Relaxed structures: AlNbO4

A uniaxial stress strained AlNbO4 along [100]. Positive strain is tensile. Indices refer to the conventional cell of the ordered crystal (C2/m). The atoms and the rest of the lattice relaxed, so that the only stress is the imposed one.

AlNbO4 (C2/m), relaxed in LAK (VASP):
{"group": "C2/m", "cell": {"a": 12.188, "b": 3.766, "c": 6.542, "beta": 107.88}, "sites": [["Al", "4i", 0.2018, 0, 0.8245], ["Nb", "4i", 0.1041, 0, 0.2412], ["O", "4i", 0.0568, 0, 0.8605], ["O", "4i", 0.14, 0, 0.5282], ["O", "4i", 0.1435, 0.5, 0.2055], ["O", "4i", 0.2368, 0.5, 0.8592]]}

AlNbO4 (C2/m), relaxed in revPBE (SIESTA):
{"group": "C2/m", "cell": {"a": 12.319, "b": 3.814, "c": 6.576, "beta": 107.8}, "sites": [["Al", "4i", 0.2023, 0, 0.8238], ["Nb", "4i", 0.1041, 0, 0.2373], ["O", "4i", 0.0564, 0, 0.8602], ["O", "4i", 0.1403, 0, 0.5249], ["O", "4i", 0.1422, 0.5, 0.2037], ["O", "4i", 0.2367, 0.5, 0.8578]]}

AlNbO4 (C2/m), -2.4% uniaxial strain along [100], relaxed in PBEsol (VASP):
{"group": "C2/m", "cell": {"a": 11.861, "b": 3.795, "c": 6.493, "beta": 107.33}, "sites": [["Al", "4i", 0.2029, 0, 0.8225], ["Nb", "4i", 0.1059, 0, 0.2374], ["O", "4i", 0.0581, 0, 0.8658], ["O", "4i", 0.1406, 0.5, 0.2041], ["O", "4i", 0.1407, 0, 0.526], ["O", "4i", 0.2356, 0.5, 0.8574]]}

AlNbO4 (C2/m), -2.4% uniaxial strain along [100], relaxed in LAK (VASP):
{"group": "C2/m", "cell": {"a": 11.894, "b": 3.796, "c": 6.56, "beta": 107.32}, "sites": [["Al", "4i", 0.2032, 0, 0.8246], ["Nb", "4i", 0.105, 0, 0.244], ["O", "4i", 0.0577, 0, 0.8625], ["O", "4i", 0.1402, 0, 0.5293], ["O", "4i", 0.1417, 0.5, 0.206], ["O", "4i", 0.2359, 0.5, 0.8588]]}

AlNbO4 (C2/m), -2.4% uniaxial strain along [100], relaxed in revPBE (SIESTA):
{"group": "C2/m", "cell": {"a": 12.024, "b": 3.843, "c": 6.6, "beta": 107.31}, "sites": [["Al", "4i", 0.2032, 0, 0.8236], ["Nb", "4i", 0.1055, 0, 0.2401], ["O", "4i", 0.0573, 0, 0.8624], ["O", "4i", 0.1403, 0, 0.5257], ["O", "4i", 0.1409, 0.5, 0.2047], ["O", "4i", 0.2355, 0.5, 0.8576]]}

AlNbO4 (C2/m), -1.2% uniaxial strain along [100], relaxed in PBEsol (VASP):
{"group": "C2/m", "cell": {"a": 12.007, "b": 3.78, "c": 6.481, "beta": 107.56}, "sites": [["Al", "4i", 0.2023, 0, 0.8226], ["Nb", "4i", 0.1054, 0, 0.236], ["O", "4i", 0.0576, 0, 0.8643], ["O", "4i", 0.1407, 0, 0.5255], ["O", "4i", 0.1415, 0.5, 0.2035], ["O", "4i", 0.2363, 0.5, 0.8576]]}

AlNbO4 (C2/m), -1.2% uniaxial strain along [100], relaxed in LAK (VASP):
{"group": "C2/m", "cell": {"a": 12.041, "b": 3.781, "c": 6.548, "beta": 107.57}, "sites": [["Al", "4i", 0.2026, 0, 0.8246], ["Nb", "4i", 0.1045, 0, 0.2425], ["O", "4i", 0.0573, 0, 0.8614], ["O", "4i", 0.1401, 0, 0.5287], ["O", "4i", 0.1426, 0.5, 0.2057], ["O", "4i", 0.2364, 0.5, 0.859]]}

AlNbO4 (C2/m), -1.2% uniaxial strain along [100], relaxed in revPBE (SIESTA):
{"group": "C2/m", "cell": {"a": 12.172, "b": 3.829, "c": 6.586, "beta": 107.55}, "sites": [["Al", "4i", 0.2028, 0, 0.8236], ["Nb", "4i", 0.1047, 0, 0.2386], ["O", "4i", 0.0569, 0, 0.8613], ["O", "4i", 0.1402, 0, 0.5252], ["O", "4i", 0.1416, 0.5, 0.2042], ["O", "4i", 0.2362, 0.5, 0.8577]]}

AlNbO4 (C2/m), +1.2% uniaxial strain along [100], relaxed in PBEsol (VASP):
{"group": "C2/m", "cell": {"a": 12.298, "b": 3.75, "c": 6.462, "beta": 108.04}, "sites": [["Al", "4i", 0.2013, 0, 0.8228], ["Nb", "4i", 0.1042, 0, 0.2334], ["O", "4i", 0.0565, 0, 0.8618], ["O", "4i", 0.1407, 0, 0.5247], ["O", "4i", 0.1429, 0.5, 0.2027], ["O", "4i", 0.2376, 0.5, 0.8578]]}

AlNbO4 (C2/m), +1.2% uniaxial strain along [100], relaxed in LAK (VASP):
{"group": "C2/m", "cell": {"a": 12.333, "b": 3.751, "c": 6.533, "beta": 108.15}, "sites": [["Al", "4i", 0.2014, 0, 0.8245], ["Nb", "4i", 0.1035, 0, 0.24], ["O", "4i", 0.0563, 0, 0.8595], ["O", "4i", 0.14, 0, 0.5279], ["O", "4i", 0.1439, 0.5, 0.2052], ["O", "4i", 0.2372, 0.5, 0.8594]]}

AlNbO4 (C2/m), +1.2% uniaxial strain along [100], relaxed in revPBE (SIESTA):
{"group": "C2/m", "cell": {"a": 12.467, "b": 3.799, "c": 6.568, "beta": 108.08}, "sites": [["Al", "4i", 0.2018, 0, 0.8239], ["Nb", "4i", 0.1036, 0, 0.2362], ["O", "4i", 0.0558, 0, 0.8593], ["O", "4i", 0.1401, 0, 0.5247], ["O", "4i", 0.1428, 0.5, 0.2035], ["O", "4i", 0.2373, 0.5, 0.858]]}

AlNbO4 (C2/m), +2.4% uniaxial strain along [100], relaxed in PBEsol (VASP):
{"group": "C2/m", "cell": {"a": 12.444, "b": 3.737, "c": 6.453, "beta": 108.29}, "sites": [["Al", "4i", 0.2009, 0, 0.8229], ["Nb", "4i", 0.1037, 0, 0.2321], ["O", "4i", 0.0559, 0, 0.8608], ["O", "4i", 0.1406, 0, 0.5243], ["O", "4i", 0.1434, 0.5, 0.2022], ["O", "4i", 0.2382, 0.5, 0.8579]]}

AlNbO4 (C2/m), +2.4% uniaxial strain along [100], relaxed in LAK (VASP):
{"group": "C2/m", "cell": {"a": 12.479, "b": 3.737, "c": 6.525, "beta": 108.42}, "sites": [["Al", "4i", 0.2009, 0, 0.8247], ["Nb", "4i", 0.1028, 0, 0.239], ["O", "4i", 0.0559, 0, 0.8587], ["O", "4i", 0.1398, 0, 0.5277], ["O", "4i", 0.1443, 0.5, 0.2051], ["O", "4i", 0.2376, 0.5, 0.8595]]}

AlNbO4 (C2/m), +2.4% uniaxial strain along [100], relaxed in revPBE (SIESTA):
{"group": "C2/m", "cell": {"a": 12.615, "b": 3.784, "c": 6.56, "beta": 108.36}, "sites": [["Al", "4i", 0.2013, 0, 0.824], ["Nb", "4i", 0.1029, 0, 0.2351], ["O", "4i", 0.0553, 0, 0.8585], ["O", "4i", 0.1399, 0, 0.5246], ["O", "4i", 0.1432, 0.5, 0.2032], ["O", "4i", 0.2377, 0.5, 0.8581]]}

AlNbO4 (C2/m), +2.4% uniaxial strain along [100], other dimensions held, relaxed in PBEsol (VASP):
{"group": "C2/m", "cell": {"a": 12.444, "b": 3.765, "c": 6.485, "beta": 108.2}, "sites": [["Al", "4i", 0.2012, 0, 0.8225], ["Nb", "4i", 0.104, 0, 0.2324], ["O", "4i", 0.0557, 0, 0.8605], ["O", "4i", 0.1412, 0, 0.5237], ["O", "4i", 0.143, 0.5, 0.2027], ["O", "4i", 0.2386, 0.5, 0.8587]]}

AlNbO4 (C2/m), +2.4% uniaxial strain along [100], other dimensions held, relaxed in LAK (VASP):
{"group": "C2/m", "cell": {"a": 12.479, "b": 3.766, "c": 6.556, "beta": 108.27}, "sites": [["Al", "4i", 0.2013, 0, 0.8246], ["Nb", "4i", 0.1031, 0, 0.2397], ["O", "4i", 0.0556, 0, 0.858], ["O", "4i", 0.1404, 0, 0.5273], ["O", "4i", 0.1439, 0.5, 0.2055], ["O", "4i", 0.2382, 0.5, 0.8602]]}

AlNbO4 (C2/m), +2.4% uniaxial strain along [100], other dimensions held, relaxed in revPBE (SIESTA):
{"group": "C2/m", "cell": {"a": 12.615, "b": 3.814, "c": 6.591, "beta": 108.21}, "sites": [["Al", "4i", 0.2018, 0, 0.8237], ["Nb", "4i", 0.1032, 0, 0.2355], ["O", "4i", 0.055, 0, 0.8576], ["O", "4i", 0.1406, 0, 0.5239], ["O", "4i", 0.1428, 0.5, 0.2036], ["O", "4i", 0.2383, 0.5, 0.859]]}
